Relaxed structures: Bi4O4Cl3Br

One point defect at a time was put into Bi4O4Cl3Br: Bi vacancy (site 2 of 3); Br interstitial; Bi interstitial. The perfect cell has 24 atoms. Its lattice was held, and the atoms relaxed.

Bi4O4Cl3Br (Amm2), relaxed in PBE (GPAW):
{"group": "Amm2", "cell": {"a": 3.912, "b": 7.822, "c": 17.15}, "sites": [["Bi", "2a", 0, 0, 0.3258], ["Bi", "2a", 0, 0, 0.8252], ["Bi", "4e", 0.5, 0.2487, 0.1767], ["Br", "2a", 0, 0, 0.5824], ["Cl", "2a", 0, 0, 0.095], ["Cl", "4e", 0.5, 0.2485, 0.9069], ["O", "2b", 0.5, 0, 0.252], ["O", "2b", 0.5, 0, 0.7502], ["O", "4d", 0, 0.25, 0.7511]]}

A neutral Bi vacancy (site 2 of 3) in Bi4O4Cl3Br (Amm2), 24-atom cell, relaxed in PBE (GPAW):
23
Lattice="-7.8219 0 0 0 7.8249 0 -3.9109 -3.9124 -8.575" pbc="T T T"
Br -8.008 -0.15 -7.202
Br -8.008 4.062 -7.202
Cl -3.698 -0.248 -6.995
Cl -3.698 4.16 -6.995
Bi -9.8 -1.956 -5.549
Bi -5.844 -1.956 -5.508
Bi -9.795 1.956 -5.503
O -7.905 -1.956 -4.347
O -3.827 -1.956 -4.311
O -9.778 -0.082 -4.33
O -9.778 3.994 -4.33
O -5.866 -0.204 -4.162
O -8.035 1.956 -4.166
O -3.719 1.956 -4.159
O -5.866 4.116 -4.162
Bi -7.789 0.033 -3.046
Bi -3.952 0.038 -3.032
Bi -7.789 3.879 -3.046
Bi -3.952 3.874 -3.032
Cl -5.877 1.956 -1.66
Cl -1.96 5.869 -1.586
Cl -1.95 1.956 -1.432
Cl -5.871 5.869 -1.431

A neutral Br interstitial in Bi4O4Cl3Br (Amm2), 24-atom cell, spin-polarized, relaxed in PBE (GPAW):
25
Lattice="-7.8219 0 0 0 7.8249 0 -3.9109 -3.9124 -8.575" pbc="T T T"
Cl -3.923 -1.025 -7.556
Cl -3.923 1.479 -7.556
Br -7.834 4.14 -7.165
Br -7.834 0.227 -7.138
Br -3.923 4.14 -7.104
Bi -9.766 -1.754 -5.5
Bi -5.901 -1.754 -5.5
Bi -9.766 2.209 -5.5
Bi -5.901 2.209 -5.5
O -3.923 -1.747 -4.271
O -5.866 0.227 -4.294
O -1.979 0.227 -4.294
O -3.923 2.201 -4.271
O -7.834 -1.736 -4.193
O -7.834 2.191 -4.193
O -5.901 4.14 -4.199
O -1.945 4.14 -4.199
Bi -7.834 0.227 -2.974
Bi -3.923 0.227 -2.978
Bi -3.923 4.14 -2.961
Bi -7.834 4.14 -2.922
Cl -5.824 2.137 -1.62
Cl -2.021 2.137 -1.62
Cl -5.824 6.143 -1.62
Cl -2.021 6.143 -1.62

A neutral Bi interstitial in Bi4O4Cl3Br (Amm2), 24-atom cell, spin-polarized, relaxed in PBE (GPAW):
25
Lattice="-7.8219 0 0 0 7.8249 0 -3.9109 -3.9124 -8.575" pbc="T T T"
Bi -3.927 -1.139 -8.061
Cl -3.927 1.351 -7.77
Br -7.838 -0.126 -7.203
Br -7.838 3.818 -7.183
Cl -3.927 4.012 -6.906
Bi -9.828 -2.009 -5.577
Bi -5.848 -2.009 -5.577
Bi -9.756 1.897 -5.506
Bi -5.92 1.897 -5.506
O -9.784 -0.083 -4.321
O -5.892 -0.083 -4.321
O -3.927 1.838 -4.33
O -3.927 5.733 -4.287
O -7.838 1.841 -4.244
O -5.892 3.744 -4.213
O -1.962 3.744 -4.213
O -7.838 5.769 -4.192
Bi -7.838 -0.154 -3.021
Bi -3.927 -0.096 -2.995
Bi -7.838 3.848 -3.001
Bi -3.927 3.816 -3.011
Cl -5.79 5.765 -1.664
Cl -2.064 5.765 -1.664
Cl -5.741 1.674 -1.601
Cl -2.113 1.674 -1.601
